Monoclinic WVS4 from first principles

The starting structure is that of WS2 (P6_3/mmc), with 1/2 of the W replaced by V in one ordered arrangement.

Structure relaxed by PBE+D3(BJ) in a DFT program. Relaxed separately: r2SCAN+D3(BJ)-ATM.

Computing times, on virtual CPUs of a shared Intel Xeon (Granite Rapids) server
Method | k-points | One run
PBE+D3(BJ) | 10×6×10 | 2.1 min on 4 CPUs
r2SCAN+D3(BJ)-ATM | 10×6×10 | 68 s on 6 CPUs
One run is the wall time to compute the 12-atom cell from scratch, at fixed geometry with those k-points, plus any analysis of its bands, orbitals and charges, which differs between methods.

The density of states is a broadened average over interpolated bands, and can be 20% or more from the value at the Fermi level itself. The formation energy's elemental references include the S8 molecule.

The crystal is monoclinic (C2/m). Its primitive cell in POSCAR format:
WVS4
1.0
0 3.1468 0
-1.1315 0 5.3429
12.1101 -1.5734 -0.2102
S V W
8 2 2
Direct
0.5605 0.2221 0.1209
0.3102 0.6497 0.6203
0.6898 0.3503 0.3797
0.4395 0.7779 0.8791
0.061 0.7357 0.122
0.8111 0.1363 0.6221
0.1889 0.8637 0.3779
0.939 0.2643 0.878
0.375 0.0443 0.75
0.625 0.9557 0.25
0.8749 0.5375 0.7497
0.1251 0.4625 0.2503

Formation energy (eV/atom): PBE+D3(BJ) gives −0.971, r2SCAN+D3(BJ)-ATM gives −1.026
Volume per atom (Å³): PBE+D3(BJ) gives 16.90, r2SCAN+D3(BJ)-ATM gives 17.72
Density of states within 0.4 eV of E_F (states/eV per atom): PBE+D3(BJ) gives 0.44, r2SCAN+D3(BJ)-ATM gives 0.41

It has no band gap in PBE+D3(BJ), and the states at the Fermi level are mainly V d and W d.